Crystal record: HfZrGe2Se8 (P2)

HfZrGe2Se8 was modelled from ZrTiO4 (P2/c; itself made from TiO2 by substitution) by replacing 50% of the Zr by Hf in an ordered pattern, then replacing Ti by Ge, then replacing O by Se.

Method
Structure relaxed by PBE in the program VASP. Also run on that structure: the hybrid HSE06@PBE (GPAW) and MS2 (VASP).

Computing times, on virtual CPUs of a shared server
Method | k-points | One run
PBE (VASP) | 4×4×4 | not given
MS2 (VASP) | 4×4×4 | not given
HSE06@PBE (GPAW) | 3×2×2 | 2.7 min on 4 CPUs
One run is the wall time to compute the 12-atom cell from scratch, at fixed geometry with those k-points, plus any analysis of its bands, orbitals and charges, which differs between methods.

An atom moved by 1.0 Å as the cell relaxed, so its bonds may not be those that it was built with. The cell's proportions changed by 46% as it relaxed. A machine-learned potential finds that this structure, once disturbed, distorts and gains at least 7 meV per atom.

Structure
The crystal is monoclinic (P2). Its primitive cell in POSCAR format:
HfZrGe2Se8
1.0
8.2019 0 0.0575
0 8.4441 0
-4.0394 0 5.2278
Se Ge Hf Zr
8 2 1 1
Direct
0.7199 0.6377 0.7198
0.2125 0.868 0.1605
0.2801 0.6377 0.7802
0.7875 0.868 0.3395
0.2149 0.1327 0.6618
0.7235 0.3626 0.2277
0.7851 0.1327 0.8382
0.2765 0.3626 0.2723
0 0.9982 0.75
0 0.0039 0.25
0.5 0.5536 0.25
0.5 0.4423 0.75

Properties
Property | Method and value
Band gap (eV) | PBE gives 0.62, HSE06@PBE gives 1.40, MS2 gives 0.95
Formation energy (eV/atom) | PBE gives −0.613
Volume per atom (Å³) | PBE gives 30.34
Harmonic-mean electron mass (m_e) | PBE gives 0.272

In PBE the gap is direct; the valence edge is mainly Se p. Local-orbital PBEsol in the program SIESTA disagrees on the volume per atom, giving 26.13 Å³. The machine-learned potential MACE-MPA-0 has no result, as it relaxes the crystal to another structure.